Relaxed structures: TiAuIn2

One point defect at a time was put into TiAuIn2: Ti vacancy; Au vacancy; In-on-Au antisite. The perfect cell has 32 atoms. Its lattice was held, and the atoms relaxed.

TiAuIn2 (P4/mmm), relaxed in r2SCAN+SOC:
{"group": "P4/mmm", "cell": {"a": 4.309, "c": 4.102}, "sites": [["Au", "1c", 0.5, 0.5, 0], ["In", "2e", 0, 0.5, 0.5], ["Ti", "1a", 0, 0, 0]]}

A neutral Ti vacancy in TiAuIn2 (P4/mmm), 32-atom cell, relaxed in r2SCAN:
{"group": "I4/mmm", "cell": {"a": 8.646, "c": 16.378}, "sites": [["Au", "8f", 0.25, 0.25, 0.25], ["Au", "8h", 0.2413, 0.2413, 0.5], ["In", "16n", 0, 0.2448, 0.1184], ["In", "16n", 0, 0.251, 0.372], ["Ti", "2b", 0, 0, 0.5], ["Ti", "4c", 0, 0.5, 0], ["Ti", "4d", 0, 0.5, 0.25], ["Ti", "4e", 0, 0, 0.2453]]}

A neutral Ti vacancy in TiAuIn2 (P4/mmm), 32-atom cell, relaxed in PBEsol:
{"group": "I4/mmm", "cell": {"a": 8.581, "c": 16.258}, "sites": [["Au", "8f", 0.25, 0.25, 0.25], ["Au", "8h", 0.2414, 0.2414, 0.5], ["In", "16n", 0, 0.2446, 0.1187], ["In", "16n", 0, 0.2513, 0.3722], ["Ti", "2b", 0, 0, 0.5], ["Ti", "4c", 0, 0.5, 0], ["Ti", "4d", 0, 0.5, 0.25], ["Ti", "4e", 0, 0, 0.2461]]}

A neutral Ti vacancy in TiAuIn2 (P4/mmm), 32-atom cell, relaxed in r2SCAN+SOC:
{"group": "I4/mmm", "cell": {"a": 8.618, "c": 16.406}, "sites": [["Au", "8f", 0.25, 0.25, 0.25], ["Au", "8h", 0.2409, 0.2409, 0.5], ["In", "16n", 0, 0.2447, 0.1183], ["In", "16n", 0, 0.251, 0.3719], ["Ti", "2b", 0, 0, 0.5], ["Ti", "4c", 0, 0.5, 0], ["Ti", "4d", 0, 0.5, 0.25], ["Ti", "4e", 0, 0, 0.2452]]}

A neutral Au vacancy in TiAuIn2 (P4/mmm), 32-atom cell, relaxed in r2SCAN:
{"group": "I4/mmm", "cell": {"a": 8.646, "c": 16.378}, "sites": [["Au", "2b", 0, 0, 0.5], ["Au", "4c", 0, 0.5, 0], ["Au", "4d", 0, 0.5, 0.25], ["Au", "4e", 0, 0, 0.249], ["In", "16n", 0, 0.2456, 0.1208], ["In", "16n", 0, 0.2509, 0.3735], ["Ti", "8f", 0.25, 0.25, 0.25], ["Ti", "8h", 0.2458, 0.2458, 0.5]]}

A neutral Au vacancy in TiAuIn2 (P4/mmm), 32-atom cell, relaxed in PBEsol:
{"group": "I4/mmm", "cell": {"a": 8.581, "c": 16.258}, "sites": [["Au", "2b", 0, 0, 0.5], ["Au", "4c", 0, 0.5, 0], ["Au", "4d", 0, 0.5, 0.25], ["Au", "4e", 0, 0, 0.249], ["In", "16n", 0, 0.2455, 0.1207], ["In", "16n", 0, 0.251, 0.3735], ["Ti", "8f", 0.25, 0.25, 0.25], ["Ti", "8h", 0.2453, 0.2453, 0.5]]}

A neutral Au vacancy in TiAuIn2 (P4/mmm), 32-atom cell, relaxed in r2SCAN+SOC:
{"group": "I4/mmm", "cell": {"a": 8.618, "c": 16.406}, "sites": [["Au", "2a", 0, 0, 0], ["Au", "4c", 0, 0.5, 0], ["Au", "4d", 0, 0.5, 0.25], ["Au", "4e", 0, 0, 0.2511], ["In", "16n", 0, 0.2457, 0.3792], ["In", "16n", 0, 0.2509, 0.1266], ["Ti", "8f", 0.25, 0.25, 0.25], ["Ti", "8h", 0.2453, 0.2453, 0]]}

A neutral In-on-Au antisite in TiAuIn2 (P4/mmm), 32-atom cell, relaxed in r2SCAN:
{"group": "I4/mmm", "cell": {"a": 8.646, "c": 16.378}, "sites": [["Au", "2b", 0, 0, 0.5], ["Au", "4c", 0, 0.5, 0], ["Au", "4d", 0, 0.5, 0.25], ["Au", "4e", 0, 0, 0.2507], ["In", "2a", 0, 0, 0], ["In", "16n", 0, 0.2486, 0.3765], ["In", "16n", 0, 0.255, 0.1293], ["Ti", "8f", 0.25, 0.25, 0.25], ["Ti", "8h", 0.2436, 0.2436, 0]]}

A neutral In-on-Au antisite in TiAuIn2 (P4/mmm), 32-atom cell, relaxed in PBEsol:
{"group": "I4/mmm", "cell": {"a": 8.581, "c": 16.258}, "sites": [["Au", "2b", 0, 0, 0.5], ["Au", "4c", 0, 0.5, 0], ["Au", "4d", 0, 0.5, 0.25], ["Au", "4e", 0, 0, 0.2505], ["In", "2a", 0, 0, 0], ["In", "16n", 0, 0.2486, 0.3764], ["In", "16n", 0, 0.255, 0.1291], ["Ti", "8f", 0.25, 0.25, 0.25], ["Ti", "8h", 0.2438, 0.2438, 0]]}

A neutral In-on-Au antisite in TiAuIn2 (P4/mmm), 32-atom cell, relaxed in r2SCAN+SOC:
{"group": "I4/mmm", "cell": {"a": 8.618, "c": 16.406}, "sites": [["Au", "2a", 0, 0, 0], ["Au", "4c", 0, 0.5, 0], ["Au", "4d", 0, 0.5, 0.25], ["Au", "4e", 0, 0, 0.2493], ["In", "2b", 0, 0, 0.5], ["In", "16n", 0, 0.2485, 0.1235], ["In", "16n", 0, 0.2551, 0.3707], ["Ti", "8f", 0.25, 0.25, 0.25], ["Ti", "8h", 0.2439, 0.2439, 0.5]]}
